Relaxed structures: YCu

In YCu, a fraction x of the Cu atoms was replaced by Au. Every composition used one cell of 4 atoms with 2 of these sites, and the atoms and the lattice relaxed.

Y2CuAu (Fm-3m), relaxed in PBE (GPAW):
{"group": "Fm-3m", "cell": {"a": 7.1}, "sites": [["Au", "4b", 0, 0, 0.5], ["Cu", "4a", 0, 0, 0], ["Y", "8c", 0.25, 0.25, 0.25]]}

YAu (Pm-3m), relaxed in PBE (GPAW):
{"group": "Pm-3m", "cell": {"a": 3.604}, "sites": [["Au", "1b", 0.5, 0.5, 0.5], ["Y", "1a", 0, 0, 0]]}
